Relaxed structures: MnBi2S4

In MnBi2S4, the spins of the Mn atoms were started parallel, alternating in sign from one plane of Mn to the next, or absent. Indices refer to the conventional cell of the ordered crystal (C2/m). The atoms, the lattice and the sizes of the moments relaxed in each state.

MnBi2S4 (C2/m), spins ferromagnetic, relaxed in PBEsol (Quantum ESPRESSO):
{"group": "C2/m", "cell": {"a": 12.488, "b": 3.868, "c": 14.451, "beta": 115.32}, "sites": [["Bi", "4i", 0.1542, 0.5, 0.8562], ["Bi", "4i", 0.2119, 0, 0.3666], ["Mn", "2a", 0, 0, 0], ["Mn", "2c", 0, 0, 0.5], ["S", "4i", 0.0109, 0, 0.1708], ["S", "4i", 0.0983, 0.5, 0.4457], ["S", "4i", 0.1553, 0.5, 0.0416], ["S", "4i", 0.1641, 0, 0.678]]}

MnBi2S4 (C2/m), spins alternating (001) planes, relaxed in r2SCAN (VASP):
{"group": "C2/m", "cell": {"a": 12.71, "b": 3.919, "c": 14.888, "beta": 115.07}, "sites": [["Bi", "4i", 0.1489, 0.5, 0.862], ["Bi", "4i", 0.2191, 0, 0.3694], ["Mn", "2a", 0, 0, 0], ["Mn", "2c", 0, 0, 0.5], ["S", "4i", 0.01, 0, 0.1705], ["S", "4i", 0.1043, 0.5, 0.4504], ["S", "4i", 0.1564, 0.5, 0.0405], ["S", "4i", 0.1654, 0, 0.6761]]}

MnBi2S4 (C2/m), spins alternating (001) planes, relaxed in PBEsol (Quantum ESPRESSO):
{"group": "C2/m", "cell": {"a": 12.478, "b": 3.865, "c": 14.435, "beta": 115.41}, "sites": [["Bi", "4i", 0.1544, 0.5, 0.8556], ["Bi", "4i", 0.2112, 0, 0.3665], ["Mn", "2a", 0, 0, 0], ["Mn", "2c", 0, 0, 0.5], ["S", "4i", 0.0109, 0, 0.1708], ["S", "4i", 0.0976, 0.5, 0.4454], ["S", "4i", 0.1551, 0.5, 0.0414], ["S", "4i", 0.1643, 0, 0.678]]}
